BaAg2MnSe4 (I222)

BaAg2MnSe4 was built from BaAg2MnS4 (I222) by replacing S by Se.

Method
The geometry is from PBEsol (VASP, 520 eV cutoff) under symmetry constraints. Values from r2SCAN (VASP) follow a separate relaxation.

Computing times, on virtual CPUs of a shared Intel Xeon server
Method | k-points | One run
PBEsol (VASP) | 8×8×8 | not given
r2SCAN (VASP) | 8×8×8 | not given
MS1 (VASP) | 8×8×8 | not given
PBEsol+DMFT (w2dynamics) | 6×6×6 | 8.6 min on 8 CPUs
One run is the wall time to compute the 8-atom cell from scratch, at fixed geometry with those k-points, plus any analysis of its bands, orbitals and charges, which differs between methods. DMFT's k-points and times are for primitive cells, which can have fewer atoms, and one run covers its bands and all the iterations of its loop.

The formation energy's elemental references include antiferromagnetic fcc Mn. The density of states is a broadened average over interpolated bands, and can be 20% or more from the value at the Fermi level itself. Bulk BaAg2MnSe4 was computed with parallel spins. At its relaxed geometry under PBEsol, one antiparallel start ends within 15 meV per magnetic atom, so the true order is left open.

Properties
Method | Formation energy (eV/atom) | Spin moment per atom (μB) | Volume per atom (Å³) | Density of states at E_F (states/eV per atom)
PBEsol | −0.627 | 0.40 | 24.34 | 0.36
r2SCAN | −0.844 | 0.42 | 25.89 | 0.47

It has no band gap in PBEsol, and the states at the Fermi level are mainly Se p and Mn d. Dynamical mean-field theory (PBEsol+DMFT in w2dynamics; U = 6.8 eV and J = 0.76 eV on Mn d; a static U of 3 eV on Se p) describes the paramagnet at 600 K. Such results depend on U and J, and some true Mott insulators stay metals. The paramagnet is a bad metal, in which d electrons of Mn scatter too strongly to form quasiparticles, so it has no mass enhancement. It has unscreened d moments of up to 3.9 μB.

Structure
The crystal is orthorhombic (I222). Its primitive cell in extended XYZ format, in Å:
8
Lattice="4.0785 -3.1708 3.765 4.0785 3.1708 -3.765 -4.0785 3.1708 3.765" pbc="T T T"
Se 1.344 1.133 2.221
Se 5.422 2.038 1.544
Se -1.344 1.133 5.309
Se 2.735 2.038 -1.544
Mn 0 0 3.765
Ag 2.65 0 0
Ag 5.506 0 0
Ba 0 3.171 0